Relaxed structures: SnSi2O6

Biaxial strain was applied to SnSi2O6 in the (100) plane. Positive strain is tensile. Indices refer to the conventional cell of the ordered crystal (C2). The atoms and the rest of the lattice relaxed, so that the only stress is the imposed one.

SnSi2O6 (C2), -2.4% biaxial strain in the (100) plane, relaxed in PBEsol (VASP):
{"group": "C2", "cell": {"a": 9.375, "b": 4.754, "c": 5.55, "beta": 90.67}, "sites": [["O", "4c", 0.0732, 0.3132, 0.2497], ["O", "4c", 0.1492, 0.7928, 0.6339], ["O", "4c", 0.2296, 0.8912, 0.0902], ["Si", "4c", 0.2306, 0.2251, 0.1592], ["Sn", "2b", 0, 0.5554, 0.5]]}

SnSi2O6 (C2), -1.2% biaxial strain in the (100) plane, relaxed in PBEsol (VASP):
{"group": "C2", "cell": {"a": 9.287, "b": 4.812, "c": 5.618, "beta": 90.67}, "sites": [["O", "4c", 0.0716, 0.314, 0.2487], ["O", "4c", 0.15, 0.7857, 0.6332], ["O", "4c", 0.2277, 0.8986, 0.0835], ["Si", "4c", 0.2303, 0.2265, 0.1577], ["Sn", "2b", 0, 0.5503, 0.5]]}

SnSi2O6 (C2), +1.2% biaxial strain in the (100) plane, relaxed in PBEsol (VASP):
{"group": "C2", "cell": {"a": 9.118, "b": 4.929, "c": 5.755, "beta": 90.85}, "sites": [["O", "4c", 0.0686, 0.3143, 0.2474], ["O", "4c", 0.1512, 0.7715, 0.6326], ["O", "4c", 0.2246, 0.9148, 0.0688], ["Si", "4c", 0.2299, 0.2299, 0.1552], ["Sn", "2b", 0, 0.5391, 0.5]]}

SnSi2O6 (C2), +2.4% biaxial strain in the (100) plane, relaxed in PBEsol (VASP):
{"group": "C2", "cell": {"a": 9.036, "b": 4.988, "c": 5.823, "beta": 91.01}, "sites": [["O", "4c", 0.067, 0.3137, 0.2471], ["O", "4c", 0.1517, 0.764, 0.6326], ["O", "4c", 0.2232, 0.924, 0.0603], ["Si", "4c", 0.2297, 0.2319, 0.1541], ["Sn", "2b", 0, 0.533, 0.5]]}

SnSi2O6 (C2), +2.4% biaxial strain in the (100) plane, other dimensions held, relaxed in PBEsol (VASP):
{"group": "C2", "cell": {"a": 9.198, "b": 4.988, "c": 5.823, "beta": 90.75}, "sites": [["O", "4c", 0.073, 0.313, 0.2529], ["O", "4c", 0.148, 0.7631, 0.6367], ["O", "4c", 0.2247, 0.9247, 0.0608], ["Si", "4c", 0.2321, 0.2323, 0.1554], ["Sn", "2b", 0, 0.534, 0.5]]}
